Relaxed structures: VRu

In VRu, every Ru atom was replaced by Ni or Cu. Each began in the structure of VRu, and the atoms and the lattice relaxed within its symmetry.

VRu (Pm-3m), relaxed in rev-vdW-DF2 (VASP):
{"group": "Pm-3m", "cell": {"a": 2.987}, "sites": [["Ru", "1b", 0.5, 0.5, 0.5], ["V", "1a", 0, 0, 0]]}

VRu (Pm-3m), relaxed in r2SCAN+rVV10 (VASP):
{"group": "Pm-3m", "cell": {"a": 2.983}, "sites": [["Ru", "1b", 0.5, 0.5, 0.5], ["V", "1a", 0, 0, 0]]}

VRu (Pm-3m), relaxed in HSE12 (our DFT code):
{"group": "Pm-3m", "cell": {"a": 2.963}, "sites": [["Ru", "1b", 0.5, 0.5, 0.5], ["V", "1a", 0, 0, 0]]}

VNi (Pm-3m), spin-polarized, unstable to distortion according to a learned potential, relaxed in r2SCAN (our DFT code):
{"group": "Pm-3m", "cell": {"a": 2.915}, "sites": [["Ni", "1b", 0.5, 0.5, 0.5], ["V", "1a", 0, 0, 0]]}

VNi (Pm-3m), spin-polarized, unstable to distortion according to a learned potential, relaxed in rev-vdW-DF2 (VASP):
{"group": "Pm-3m", "cell": {"a": 2.893}, "sites": [["Ni", "1b", 0.5, 0.5, 0.5], ["V", "1a", 0, 0, 0]]}

VNi (Pm-3m), spin-polarized, unstable to distortion according to a learned potential, relaxed in r2SCAN+rVV10 (VASP):
{"group": "Pm-3m", "cell": {"a": 2.91}, "sites": [["Ni", "1b", 0.5, 0.5, 0.5], ["V", "1a", 0, 0, 0]]}

VNi (Pm-3m), spin-polarized, unstable to distortion according to a learned potential, relaxed in HSE06 (our DFT code):
{"group": "Pm-3m", "cell": {"a": 2.932}, "sites": [["Ni", "1b", 0.5, 0.5, 0.5], ["V", "1a", 0, 0, 0]]}

VNi (Pm-3m), spin-polarized, unstable to distortion according to a learned potential, relaxed in HSE12 (our DFT code):
{"group": "Pm-3m", "cell": {"a": 2.96}, "sites": [["Ni", "1b", 0.5, 0.5, 0.5], ["V", "1a", 0, 0, 0]]}

VCu (Pm-3m), unstable to distortion according to a learned potential, relaxed in r2SCAN (our DFT code):
{"group": "Pm-3m", "cell": {"a": 2.934}, "sites": [["Cu", "1b", 0.5, 0.5, 0.5], ["V", "1a", 0, 0, 0]]}

VCu (Pm-3m), unstable to distortion according to a learned potential, relaxed in PBEsol (our DFT code):
{"group": "Pm-3m", "cell": {"a": 2.92}, "sites": [["Cu", "1b", 0.5, 0.5, 0.5], ["V", "1a", 0, 0, 0]]}

VCu (Pm-3m), unstable to distortion according to a learned potential, relaxed in rev-vdW-DF2 (VASP):
{"group": "Pm-3m", "cell": {"a": 2.941}, "sites": [["Cu", "1b", 0.5, 0.5, 0.5], ["V", "1a", 0, 0, 0]]}

VCu (Pm-3m), unstable to distortion according to a learned potential, relaxed in r2SCAN+rVV10 (VASP):
{"group": "Pm-3m", "cell": {"a": 2.929}, "sites": [["Cu", "1b", 0.5, 0.5, 0.5], ["V", "1a", 0, 0, 0]]}

VCu (Pm-3m), unstable to distortion according to a learned potential, relaxed in HSE06 (our DFT code):
{"group": "Pm-3m", "cell": {"a": 2.938}, "sites": [["Cu", "1b", 0.5, 0.5, 0.5], ["V", "1a", 0, 0, 0]]}

VCu (Pm-3m), unstable to distortion according to a learned potential, relaxed in HSE12 (our DFT code):
{"group": "Pm-3m", "cell": {"a": 2.937}, "sites": [["Cu", "1b", 0.5, 0.5, 0.5], ["V", "1a", 0, 0, 0]]}

VCu (Pm-3m), held on the lattice of VRu, relaxed in r2SCAN (our DFT code):
{"group": "Pm-3m", "cell": {"a": 2.986}, "sites": [["Cu", "1b", 0.5, 0.5, 0.5], ["V", "1a", 0, 0, 0]]}

VCu (Pm-3m), held on the lattice of VRu, relaxed in PBEsol (our DFT code):
{"group": "Pm-3m", "cell": {"a": 2.971}, "sites": [["Cu", "1b", 0.5, 0.5, 0.5], ["V", "1a", 0, 0, 0]]}

VCu (Pm-3m), held on the lattice of VRu, relaxed in rev-vdW-DF2 (VASP):
{"group": "Pm-3m", "cell": {"a": 2.987}, "sites": [["Cu", "1b", 0.5, 0.5, 0.5], ["V", "1a", 0, 0, 0]]}

VCu (Pm-3m), held on the lattice of VRu, relaxed in r2SCAN+rVV10 (VASP):
{"group": "Pm-3m", "cell": {"a": 2.983}, "sites": [["Cu", "1b", 0.5, 0.5, 0.5], ["V", "1a", 0, 0, 0]]}

VCu (Pm-3m), held on the lattice of VRu, relaxed in HSE06 (our DFT code):
{"group": "Pm-3m", "cell": {"a": 2.969}, "sites": [["Cu", "1b", 0.5, 0.5, 0.5], ["V", "1a", 0, 0, 0]]}

VCu (Pm-3m), held on the lattice of VRu, relaxed in HSE12 (our DFT code):
{"group": "Pm-3m", "cell": {"a": 2.963}, "sites": [["Cu", "1b", 0.5, 0.5, 0.5], ["V", "1a", 0, 0, 0]]}

VCu (Pm-3m), held on the lattice of VRu, relaxed in LDA (SIESTA):
{"group": "Pm-3m", "cell": {"a": 2.958}, "sites": [["Cu", "1b", 0.5, 0.5, 0.5], ["V", "1a", 0, 0, 0]]}
